Cr3Co3Ge2 (P-6m2)

Cr3Co3Ge2 was built from Cr3Fe3Ge2 (P-6m2; itself made from Mn3Sn by substitution) by replacing Fe by Co.

Method
Structure relaxed by PBE in the program VASP. Also run on that structure: r2SCAN (our DFT code). Relaxed separately: the machine-learned potential MACE-MPA-0.

Computing times, on virtual CPUs of a shared Intel Xeon (Granite Rapids) server
Method | k-points | One run
PBE (VASP) | 9×9×9 | not given
r2SCAN (our DFT code) | 9×9×9 | 59 s on 1 CPU
MACE-MPA-0 | n/a | under 1 s on 1 CPU
One run is the wall time to compute the 8-atom cell from scratch, at fixed geometry with those k-points, plus any analysis of its bands, orbitals and charges, which differs between methods.

The density of states is a broadened average over interpolated bands, and can be 20% or more from the value at the Fermi level itself. The properties listed below are for a state with no moment on Co or Cr.

Structure
{"space_group": "P-6m2 (No. 187)", "abc_angstrom": [5.075, 5.075, 4.18], "angles": [90, 90, 120], "sites": [["Cr", "3j", 0.1628, 0.3255, 0], ["Co", "3k", 0.3325, 0.1663, 0.5], ["Ge", "1e", 0.6667, 0.3333, 0], ["Ge", "1d", 0.3333, 0.6667, 0.5]]}

Properties
Formation energy (eV/atom): PBE gives 0.000, MACE-MPA-0 gives −0.012
Volume per atom (Å³): PBE gives 11.66, MACE-MPA-0 gives 11.60
Bulk modulus (GPa): MACE-MPA-0 gives 171
Density of states at E_F (states/eV per atom): PBE gives 1.18, r2SCAN gives 0.99

It has no band gap in PBE, and the states at the Fermi level are mainly Cr d and Co d.

Stability
At 0 K, MACE-MPA-0 finds no imaginary vibration in a supercell of 64 atoms.